Relaxed structures: Zr2Co2PSb

Hydrostatic pressure was applied to Zr2Co2PSb. The atoms and the lattice relaxed at each pressure.

Zr2Co2PSb (R3m), at 1.5 GPa, relaxed in PBE (VASP):
{"group": "R3m", "cell": {"a": 4.156, "c": 20.49}, "sites": [["Co", "3a", 0, 0, 0.3776], ["Co", "3a", 0, 0, 0.8697], ["P", "3a", 0, 0, 0.752], ["Sb", "3a", 0, 0, 0.2498], ["Zr", "3a", 0, 0, 0.006], ["Zr", "3a", 0, 0, 0.4949]]}

Zr2Co2PSb (R3m), at 3 GPa, relaxed in PBE (VASP):
{"group": "R3m", "cell": {"a": 4.143, "c": 20.426}, "sites": [["Co", "3a", 0, 0, 0.3776], ["Co", "3a", 0, 0, 0.8697], ["P", "3a", 0, 0, 0.7519], ["Sb", "3a", 0, 0, 0.2498], ["Zr", "3a", 0, 0, 0.006], ["Zr", "3a", 0, 0, 0.4949]]}

Zr2Co2PSb (R3m), at 4.5 GPa, relaxed in PBE (VASP):
{"group": "R3m", "cell": {"a": 4.13, "c": 20.365}, "sites": [["Co", "3a", 0, 0, 0.3776], ["Co", "3a", 0, 0, 0.8698], ["P", "3a", 0, 0, 0.7518], ["Sb", "3a", 0, 0, 0.2499], ["Zr", "3a", 0, 0, 0.006], ["Zr", "3a", 0, 0, 0.495]]}
